Computed properties of In3Ga2B2N7 (R3m)

This crystal was derived from In3Ga2Al2Sb7 (R3m; itself made from InSb by substitution) by replacing Sb by P, then replacing Al by B, then replacing P by N.

Method
Structure relaxed by r2SCAN in a DFT program. Also run on that structure: the hybrid HSE06. Relaxed separately: PBEsol.

Computing times, on virtual CPUs of a shared AMD EPYC server
Method | k-points | One run
r2SCAN | 9×9×9 | 2.1 min on 1 CPU
PBEsol | 9×9×9 | 92 s on 1 CPU
HSE06 | 5×5×5 | 44 s on 4 CPUs
One run is the wall time to compute the 14-atom cell from scratch, at fixed geometry with those k-points, plus any analysis of its bands, orbitals and charges, which differs between methods.

A machine-learned potential finds that this structure, once disturbed, distorts and gains at least 263 meV per atom.

Structure
data_In3Ga2B2N7
_symmetry_space_group_name_H-M 'R3m'
_symmetry_Int_Tables_number 160
_cell_length_a 3.188
_cell_length_b 3.188
_cell_length_c 55.305
_cell_angle_alpha 90
_cell_angle_beta 90
_cell_angle_gamma 120
loop_
_atom_site_label
_atom_site_fract_x
_atom_site_fract_y
_atom_site_fract_z
B1 0 0 0.8615
B2 0 0 0.2866
Ga1 0 0 0.7146
Ga2 0 0 0.4284
In1 0 0 0.9969
In2 0 0 0.1468
In3 0 0 0.5719
N1 0 0 0.0353
N2 0 0 0.749
N3 0 0 0.4623
N4 0 0 0.1854
N5 0 0 0.8879
N6 0 0 0.6105
N7 0 0 0.313

In has 4 N at 2.07 to 2.14 Å; Ga has 4 N at 1.87 to 1.97 Å; B has 4 N at 1.46 to 1.91 Å.

Stability
At 0 K, r2SCAN finds it unstable, with imaginary vibration at the zone centre (down to 180i cm⁻¹).

Properties
Property | r2SCAN | HSE06 | PBEsol
Band gap (eV) | 0.24 | 1.01 | 0.02
Formation energy (eV/atom) | −0.090 | n/a | −0.057
Volume per atom (Å³) | 11.59 | n/a | 11.49
Highest TO phonon at Γ (cm⁻¹) | 1237 | n/a | 1213

The r2SCAN gap is so narrow that the bands may be crossed or inverted.